Relaxed structures: C10H10Cl2CdN6O2

Hydrostatic pressure was applied to C10H10Cl2CdN6O2. The atoms and the lattice relaxed at each pressure.

C10H10Cl2CdN6O2 (P-1), relaxed in r2SCAN+D3(BJ):
{"group": "P-1", "cell": {"a": 3.701, "b": 6.45, "c": 14.165, "alpha": 101.25, "beta": 90.18, "gamma": 97.17}, "sites": [["C", "2i", 0.2146, 0.8637, 0.5996], ["C", "2i", 0.3612, 0.759, 0.6745], ["C", "2i", 0.3702, 0.8664, 0.7697], ["C", "2i", 0.4229, 0.417, 0.1827], ["C", "2i", 0.424, 0.5209, 0.2787], ["Cd", "1d", 0.5, 0, 0], ["Cl", "2i", 0.0513, 0.2331, 0.9431], ["H", "2i", 0.1193, 0.8355, 0.4565], ["H", "2i", 0.2855, 0.0234, 0.7887], ["H", "2i", 0.3368, 0.6777, 0.2976], ["H", "2i", 0.3378, 0.489, 0.1247], ["H", "2i", 0.3484, 0.6344, 0.488], ["N", "2i", 0.2268, 0.7673, 0.5081], ["N", "2i", 0.4701, 0.5666, 0.6497], ["N", "2i", 0.4773, 0.778, 0.8406], ["O", "2i", 0.0797, 0.0316, 0.6267]]}

C10H10Cl2CdN6O2 (P-1), at 1 GPa, relaxed in r2SCAN+D3(BJ):
{"group": "P-1", "cell": {"a": 3.645, "b": 6.306, "c": 14.092, "alpha": 101.37, "beta": 90.29, "gamma": 98.5}, "sites": [["C", "2i", 0.2138, 0.8618, 0.5992], ["C", "2i", 0.3627, 0.7555, 0.6739], ["C", "2i", 0.3704, 0.864, 0.7697], ["C", "2i", 0.4186, 0.5288, 0.2798], ["C", "2i", 0.4189, 0.4236, 0.183], ["Cd", "1d", 0.5, 0, 0], ["Cl", "2i", 0.0613, 0.2383, 0.9412], ["H", "2i", 0.1177, 0.8364, 0.4559], ["H", "2i", 0.2838, 0.0232, 0.7892], ["H", "2i", 0.3276, 0.6872, 0.299], ["H", "2i", 0.3311, 0.4961, 0.1249], ["H", "2i", 0.3525, 0.6328, 0.4858], ["N", "2i", 0.2265, 0.7659, 0.5072], ["N", "2i", 0.4733, 0.5603, 0.6485], ["N", "2i", 0.4783, 0.7741, 0.8409], ["O", "2i", 0.0764, 0.0315, 0.6272]]}

C10H10Cl2CdN6O2 (P-1), at 1 GPa, relaxed in rVV10:
{"group": "P-1", "cell": {"a": 3.683, "b": 6.296, "c": 14.178, "alpha": 101.39, "beta": 90.13, "gamma": 98.57}, "sites": [["C", "2i", 0.211, 0.8597, 0.5993], ["C", "2i", 0.3606, 0.7526, 0.6735], ["C", "2i", 0.3672, 0.8613, 0.7695], ["C", "2i", 0.419, 0.5338, 0.2803], ["C", "2i", 0.4197, 0.4284, 0.1835], ["Cd", "1d", 0.5, 0, 0], ["Cl", "2i", 0.0629, 0.242, 0.9395], ["H", "2i", 0.1175, 0.8372, 0.4555], ["H", "2i", 0.2792, 0.0213, 0.7894], ["H", "2i", 0.3279, 0.6934, 0.2997], ["H", "2i", 0.3315, 0.5016, 0.1255], ["H", "2i", 0.3533, 0.6314, 0.4841], ["N", "2i", 0.226, 0.7652, 0.5068], ["N", "2i", 0.4732, 0.5561, 0.6479], ["N", "2i", 0.4764, 0.7708, 0.8406], ["O", "2i", 0.0704, 0.0305, 0.628]]}

C10H10Cl2CdN6O2 (P-1), at 2 GPa, relaxed in r2SCAN+D3(BJ):
{"group": "P-1", "cell": {"a": 3.596, "b": 6.208, "c": 14.029, "alpha": 101.38, "beta": 90.18, "gamma": 99.4}, "sites": [["C", "2i", 0.2155, 0.8617, 0.599], ["C", "2i", 0.3662, 0.7544, 0.6736], ["C", "2i", 0.3749, 0.8645, 0.7699], ["C", "2i", 0.4115, 0.4262, 0.1831], ["C", "2i", 0.412, 0.5326, 0.2803], ["Cd", "1d", 0.5, 0, 0], ["Cl", "2i", 0.0691, 0.2428, 0.9406], ["H", "2i", 0.1141, 0.836, 0.4552], ["H", "2i", 0.2875, 0.0254, 0.7896], ["H", "2i", 0.3182, 0.6921, 0.2998], ["H", "2i", 0.321, 0.4988, 0.1248], ["H", "2i", 0.3528, 0.6308, 0.4844], ["N", "2i", 0.225, 0.7647, 0.5066], ["N", "2i", 0.478, 0.5573, 0.6479], ["N", "2i", 0.483, 0.7731, 0.8411], ["O", "2i", 0.078, 0.0334, 0.6277]]}

C10H10Cl2CdN6O2 (P-1), at 2 GPa, relaxed in rVV10:
{"group": "P-1", "cell": {"a": 3.635, "b": 6.201, "c": 14.128, "alpha": 101.46, "beta": 90.15, "gamma": 99.46}, "sites": [["C", "2i", 0.2121, 0.8595, 0.5992], ["C", "2i", 0.3642, 0.7518, 0.6734], ["C", "2i", 0.3714, 0.862, 0.7698], ["C", "2i", 0.4124, 0.5374, 0.2806], ["C", "2i", 0.4125, 0.4306, 0.1835], ["Cd", "1d", 0.5, 0, 0], ["Cl", "2i", 0.0704, 0.2468, 0.9387], ["H", "2i", 0.114, 0.8368, 0.4551], ["H", "2i", 0.2826, 0.0237, 0.7898], ["H", "2i", 0.3183, 0.698, 0.3002], ["H", "2i", 0.3215, 0.5038, 0.1254], ["H", "2i", 0.3538, 0.6295, 0.4831], ["N", "2i", 0.2246, 0.764, 0.5064], ["N", "2i", 0.4774, 0.5532, 0.6474], ["N", "2i", 0.4811, 0.7703, 0.8409], ["O", "2i", 0.0715, 0.0322, 0.6285]]}

C10H10Cl2CdN6O2 (P-1), at 3 GPa, relaxed in r2SCAN+D3(BJ):
{"group": "P-1", "cell": {"a": 3.551, "b": 6.14, "c": 13.989, "alpha": 101.51, "beta": 90.39, "gamma": 100.03}, "sites": [["C", "2i", 0.2162, 0.8615, 0.5989], ["C", "2i", 0.369, 0.7539, 0.6736], ["C", "2i", 0.3779, 0.8649, 0.7702], ["C", "2i", 0.4062, 0.5354, 0.2805], ["C", "2i", 0.407, 0.4286, 0.183], ["Cd", "1d", 0.5, 0, 0], ["Cl", "2i", 0.0748, 0.247, 0.9395], ["H", "2i", 0.1109, 0.8355, 0.4548], ["H", "2i", 0.29, 0.0272, 0.7901], ["H", "2i", 0.3099, 0.6956, 0.3002], ["H", "2i", 0.3147, 0.5013, 0.1246], ["H", "2i", 0.3528, 0.6289, 0.4835], ["N", "2i", 0.2238, 0.7637, 0.5062], ["N", "2i", 0.4811, 0.5551, 0.6475], ["N", "2i", 0.486, 0.7722, 0.8415], ["O", "2i", 0.078, 0.0348, 0.6279]]}

C10H10Cl2CdN6O2 (P-1), at 3 GPa, relaxed in rVV10:
{"group": "P-1", "cell": {"a": 3.594, "b": 6.128, "c": 14.091, "alpha": 101.54, "beta": 90.26, "gamma": 100.18}, "sites": [["C", "2i", 0.2136, 0.8598, 0.5992], ["C", "2i", 0.3665, 0.7513, 0.6733], ["C", "2i", 0.3737, 0.8624, 0.7699], ["C", "2i", 0.4061, 0.5395, 0.2809], ["C", "2i", 0.4072, 0.4322, 0.1835], ["Cd", "1d", 0.5, 0, 0], ["Cl", "2i", 0.0767, 0.2505, 0.9381], ["H", "2i", 0.1112, 0.8366, 0.4547], ["H", "2i", 0.2838, 0.0252, 0.7902], ["H", "2i", 0.309, 0.7006, 0.3007], ["H", "2i", 0.3132, 0.5052, 0.1253], ["H", "2i", 0.3542, 0.6283, 0.4822], ["N", "2i", 0.2235, 0.7633, 0.5061], ["N", "2i", 0.4807, 0.5512, 0.6471], ["N", "2i", 0.4843, 0.7698, 0.8411], ["O", "2i", 0.0718, 0.0338, 0.6288]]}
